Relaxed structures: TiSe2

One point defect at a time was put into TiSe2: Ti interstitial; Se interstitial; H interstitial. The perfect cell has 27 atoms. Its lattice was held, and the atoms relaxed.

A neutral Ti interstitial in TiSe2 (P-3m1), 27-atom cell, relaxed in PBE+D3(BJ) (VASP):
{"group": "R-3m", "cell": {"a": 10.449, "c": 17.588}, "sites": [["Se", "18h", 0.1027, 0.5513, 0.2439], ["Se", "18h", 0.11, 0.555, 0.5791], ["Se", "18h", 0.1108, 0.2215, 0.2447], ["Ti", "3a", 0, 0, 0], ["Ti", "3b", 0, 0, 0.5], ["Ti", "6c", 0, 0, 0.3331], ["Ti", "18f", 0, 0.3348, 0]]}

A neutral H interstitial in TiSe2 (P-3m1), 27-atom cell, relaxed in PBE+D3(BJ) (VASP):
28
Lattice="-5.2244 3.0163 -5.8627 -5.2244 -3.0163 5.8627 0 6.0326 5.8627" pbc="T T T"
Se -5.327 7.087 -1.661
Se -8.714 0.979 -1.58
Se -5.224 0.987 -1.577
Se -1.759 0.999 -1.58
Se -6.975 3.989 -1.58
Se -3.492 3.996 -1.581
Ti -5.233 2.978 -0.023
Ti -1.742 2.987 -0.031
Ti -6.973 5.989 -0.003
Ti -3.478 5.961 0.004
Se -6.968 1.995 1.538
Se -3.488 1.987 1.537
Se -5.218 5.007 1.532
H -8.907 3.824 4.144
Se -6.921 4.027 4.246
Se -5.226 0.98 4.281
Se -3.475 4.002 4.281
Ti -3.483 -0.015 5.826
Ti -5.234 2.992 5.836
Ti -5.229 -2.981 5.866
Ti -6.974 6.029 5.853
Ti -3.486 6.014 5.852
Se -5.237 -1.007 7.404
Se -6.978 1.996 7.387
Se -3.485 1.991 7.383
Se -8.722 5.004 7.371
Se -5.232 4.998 7.392
Se -1.74 4.998 7.39
